Magnetic moments of LiCoMnO3 (P-1)

The starting structure is that of NaMgBO3 (C2/c), with B replaced by Co, Mg replaced by Mn, and Na replaced by Li.

Method
VASP relaxed the atoms and the lattice in PBE+U, with PBE PAW potentials (Li_sv, O, Mn_pv, Co), a 520 eV cutoff, Gaussian smearing of 0.05 eV, U = 3.9 eV on Mn d, U = 3.32 eV on Co d and 5×5×3 k-points along the computed cell's own vectors. r2SCAN was run once at that geometry, with no U, from the same starting spins. The spins are collinear and spin–orbit coupling is left out, so no moment has an orbital part. An atom's moment is the part within a sphere round it, so the atoms' moments needn't add up to the cell's. In a test, such moments on V to Ni lay typically 0.2 to 0.4 μB from measured ordered moments. In a test, a search of spin orders like the one below ended with antiparallel spins for three in four known antiferromagnets, and with parallel ones for seven in eight ferromagnets.

Computing times, on virtual CPUs of a shared Intel Xeon server
Method | k-points | Work | Runs | Total CPU time
PBE+U (VASP) | 5×5×3 | 1 cell of 24 atoms, relaxed | 24 | 44 h
r2SCAN (VASP) | 5×5×3 | 1 cell of 24 atoms, fixed geometry | 1 | 3.9 h
A total includes any relaxation, mostly from another method's geometry, and further runs for band edges, spin states, other properties or references, whose cells and meshes can differ.

A machine-learned potential finds that the relaxed structure, once disturbed, distorts and gains about 86 meV per atom or more. The atoms moved far, or the cell changed much in shape, as it relaxed. So its bonds may not be those of the starting structure. The PBE+U formation energy is against the pure elements, each relaxed by the same method but with no U on Mn or Co. It includes the fitted corrections of Wang et al. (2021) that the Materials Project uses: −0.687 eV for each O, −1.668 eV for each Mn and −1.638 eV for each Co. In a test on known compounds, such values lay typically 0.05 eV per atom from measured enthalpies, and over 0.18 in one case of ten. It doesn't show whether the crystal is stable against other compounds.

Results
Property | Method and value
Net spin moment of the 24-atom cell | PBE+U gives 0.00 μB, r2SCAN gives 0.00 μB
Formation energy | PBE+U gives −1.671 eV/atom
Volume | PBE+U gives 10.11 Å³ per atom

In PBE+U the state given has antiparallel spins that cancel, and a gap at the computed k-points. Its spins started with sizes of 5 μB on Mn and 0.6 μB on Co. The cell was doubled to hold this order. The crystal was first relaxed from a start with parallel spins, and two other patterns of signs were then tried at that geometry. The lower lay 29 meV per atom of Co or Mn below the first state, so it was relaxed in its turn and is the one given. The first had parallel spins, with a net moment of 28.00 μB for this cell. An order that wasn't tried may lie lower. The relaxation kept the symmetry of the atoms and their starting spins. Any distortions of under 0.02 Å were then averaged out. The crystal started in the space group C2/c and ended in P-1. That change may belong to this one state at 0 K, and need not be seen in a sample. r2SCAN reached another spin state than PBE+U did.

Structure
The crystal is triclinic (P-1). Its 24-atom cell in fractional coordinates:
a, b, c = 5.235, 5.325, 9.175 Å; α, β, γ = 84.69°, 89.91°, 107.56°
Li 0.086 0.6444 0.6368
Li 0.414 0.8556 0.8632
Li 0.586 0.1444 0.1368
Li 0.914 0.3556 0.3632
O 0.9865 0.7323 0.8241
O 0.2603 0.3485 0.913
O 0.7691 0.3633 0.5988
O 0.7309 0.1367 0.9012
O 0.2397 0.1515 0.587
O 0.5135 0.7677 0.6759
O 0.4865 0.2323 0.3241
O 0.7603 0.8485 0.413
O 0.2691 0.8633 0.0988
O 0.2309 0.6367 0.4012
O 0.7397 0.6515 0.087
O 0.0135 0.2677 0.1759
Mn 0 0 0
Mn 0 0.5 0
Mn 0.5 0.5 0.5
Mn 0.5 0 0.5
Co 0.601 0.4381 0.798
Co 0.899 0.0619 0.702
Co 0.101 0.9381 0.298
Co 0.399 0.5619 0.202

Spin moments in μB, in the same order of atoms:
PBE+U: 0.00 0.00 0.00 0.00 0.07 0.04 0.06 −0.06 −0.04 −0.07 −0.07 −0.04 −0.06 0.06 0.04 0.07 3.91 −3.85 −3.91 3.85 2.67 −2.67 −2.67 2.67
r2SCAN: 0.00 0.00 0.00 0.00 0.07 −0.03 0.08 −0.08 0.03 −0.07 −0.07 0.03 −0.08 0.08 −0.03 0.07 3.66 −3.66 −3.66 3.66 0.99 −0.99 −0.99 0.99